Relaxed structures: Ti4BNS2

One point defect at a time was put into Ti4BNS2: B vacancy; Ti vacancy (6-fold site). The perfect cell has 32 atoms. Its lattice was held, and the atoms relaxed.

A neutral B vacancy in Ti4BNS2 (P-3m1), 32-atom cell, relaxed in PBEsol (VASP):
{"group": "P-3m1", "cell": {"a": 6.387, "c": 11.116}, "sites": [["B", "3e", 0, 0.5, 0], ["N", "1b", 0, 0, 0.5], ["N", "3f", 0, 0.5, 0.5], ["S", "2d", "1/3", "2/3", 0.7474], ["S", "6i", 0.1657, 0.3314, 0.2545], ["Ti", "2d", "1/3", "2/3", 0.1087], ["Ti", "2d", "1/3", "2/3", 0.4069], ["Ti", "6i", 0.1658, 0.3315, 0.594], ["Ti", "6i", 0.1698, 0.3397, 0.8904]]}

A neutral Ti vacancy (6-fold site) in Ti4BNS2 (P-3m1), 32-atom cell, relaxed in PBEsol (VASP):
{"group": "P3m1", "cell": {"a": 6.387, "c": 11.116}, "sites": [["B", "1b", "1/3", "2/3", 0.9997], ["B", "3d", 0.3241, 0.162, 0.9968], ["N", "1b", "1/3", "2/3", 0.4985], ["N", "3d", 0.3335, 0.1667, 0.5014], ["S", "1a", 0, 0, 0.2554], ["S", "1c", "2/3", "1/3", 0.7471], ["S", "3d", 0.1647, 0.3294, 0.7422], ["S", "3d", 0.5007, 0.0013, 0.2549], ["Ti", "1a", 0, 0, 0.5982], ["Ti", "1c", "2/3", "1/3", 0.1077], ["Ti", "1c", "2/3", "1/3", 0.4076], ["Ti", "3d", 0.0011, 0.5005, 0.8908], ["Ti", "3d", 0.0054, 0.5027, 0.5959], ["Ti", "3d", 0.1654, 0.3307, 0.4062], ["Ti", "3d", 0.1668, 0.3337, 0.1098]]}
